Relaxed structures: RuFe2Pd

Films of RuFe2Pd with (110) faces were cut to different thicknesses. Each has the bulk's composition, and bare surfaces. The in-plane lattice was held at the bulk's, and all atoms relaxed.

The (110) surface of RuFe2Pd (P4/mmm), 4.2 Å film, spin-polarized, not the ground state, relaxed in PBEsol (VASP):
8
Lattice="5.8836 0 0 0 4.2043 0 0 0 15.1021" pbc="T T F"
Fe 1.548 2.102 6.382
Fe 4.336 2.102 6.382
Pd 0 0 6.617
Ru 2.942 0 6.706
Ru 2.942 2.102 8.396
Pd 0 2.102 8.485
Fe 1.548 0 8.72
Fe 4.336 0 8.72

The (110) surface of RuFe2Pd (P4/mmm), 6.3 Å film, spin-polarized, not the ground state, relaxed in PBEsol (VASP):
12
Lattice="5.8836 0 0 0 4.2043 0 0 0 17.2043" pbc="T T F"
Fe 1.565 2.102 6.447
Fe 4.318 2.102 6.447
Pd 0 0 6.549
Ru 2.942 0 6.616
Fe 1.515 0 8.602
Fe 4.369 0 8.602
Pd 0 2.102 8.602
Ru 2.942 2.102 8.602
Ru 2.942 0 10.588
Pd 0 0 10.656
Fe 1.565 2.102 10.757
Fe 4.318 2.102 10.757

The (110) surface of RuFe2Pd (P4/mmm), 8.4 Å film, spin-polarized, not the ground state, relaxed in PBEsol (VASP):
16
Lattice="5.8836 0 0 0 4.2043 0 0 0 19.3064" pbc="T T F"
Fe 1.588 2.102 6.38
Fe 4.296 2.102 6.38
Pd 0 0 6.566
Ru 2.942 0 6.681
Pd 0 2.102 8.429
Ru 2.942 2.102 8.546
Fe 1.502 0 8.684
Fe 4.382 0 8.684
Fe 1.502 2.102 10.622
Fe 4.382 2.102 10.622
Ru 2.942 0 10.761
Pd 0 0 10.878
Ru 2.942 2.102 12.626
Pd 0 2.102 12.74
Fe 1.588 0 12.926
Fe 4.296 0 12.926
